Relaxed structures: GaBS2

One point defect at a time was put into GaBS2: B vacancy; Ga-on-B antisite; Ga vacancy. The perfect cell has 32 atoms. Its lattice was held, and the atoms relaxed.

A neutral B vacancy in GaBS2 (P-6m2), 32-atom cell, spin-polarized, relaxed in rev-vdW-DF2 (VASP):
{"group": "P3m1", "cell": {"a": 6.574, "c": 14.763}, "sites": [["B", "1a", 0, 0, 0.0903], ["B", "3d", 0.0155, 0.5077, 0.9369], ["B", "3d", 0.5051, 0.0102, 0.0536], ["Ga", "1c", "2/3", "1/3", 0.4173], ["Ga", "1c", "2/3", "1/3", 0.5827], ["Ga", "3d", 0.1667, 0.3334, 0.5836], ["Ga", "3d", 0.1672, 0.3344, 0.4182], ["S", "1a", 0, 0, 0.3345], ["S", "1a", 0, 0, 0.667], ["S", "1c", "2/3", "1/3", 0.1108], ["S", "1c", "2/3", "1/3", 0.8851], ["S", "3d", 0.0004, 0.5002, 0.333], ["S", "3d", 0.1648, 0.3296, 0.1127], ["S", "3d", 0.1746, 0.3492, 0.8853], ["S", "3d", 0.5003, 0.0007, 0.6668]]}

A neutral Ga-on-B antisite in GaBS2 (P-6m2), 32-atom cell, relaxed in rev-vdW-DF2 (VASP):
{"group": "P3m1", "cell": {"a": 6.574, "c": 14.763}, "sites": [["B", "1a", 0, 0, 0.0786], ["B", "3d", 0.0013, 0.5006, 0.0578], ["B", "3d", 0.01, 0.505, 0.94], ["Ga", "1a", 0, 0, 0.9427], ["Ga", "1c", "2/3", "1/3", 0.4172], ["Ga", "1c", "2/3", "1/3", 0.5818], ["Ga", "3d", 0.1666, 0.3332, 0.5822], ["Ga", "3d", 0.1667, 0.3334, 0.4171], ["S", "1a", 0, 0, 0.3331], ["S", "1a", 0, 0, 0.6664], ["S", "1c", "2/3", "1/3", 0.1117], ["S", "1c", "2/3", "1/3", 0.8855], ["S", "3d", 0.1703, 0.3406, 0.1198], ["S", "3d", 0.182, 0.364, 0.8784], ["S", "3d", 0.5001, 0.0002, 0.3332], ["S", "3d", 0.5002, 0.0005, 0.6658]]}

A neutral Ga vacancy in GaBS2 (P-6m2), 32-atom cell, relaxed in rev-vdW-DF2 (VASP):
{"group": "P3m1", "cell": {"a": 6.574, "c": 14.763}, "sites": [["B", "1b", "1/3", "2/3", 0.0573], ["B", "1b", "1/3", "2/3", 0.9409], ["B", "3d", 0.3334, 0.1667, 0.057], ["B", "3d", 0.3356, 0.1678, 0.9402], ["Ga", "1a", 0, 0, 0.6622], ["Ga", "3d", 0.0167, 0.5083, 0.5714], ["Ga", "3d", 0.5014, 0.0028, 0.4054], ["S", "1a", 0, 0, 0.1121], ["S", "1a", 0, 0, 0.8846], ["S", "1b", "1/3", "2/3", 0.3236], ["S", "1b", "1/3", "2/3", 0.6671], ["S", "3d", 0.0003, 0.5001, 0.8845], ["S", "3d", 0.2981, 0.1491, 0.3388], ["S", "3d", 0.3719, 0.186, 0.6684], ["S", "3d", 0.5002, 0.0003, 0.1126]]}
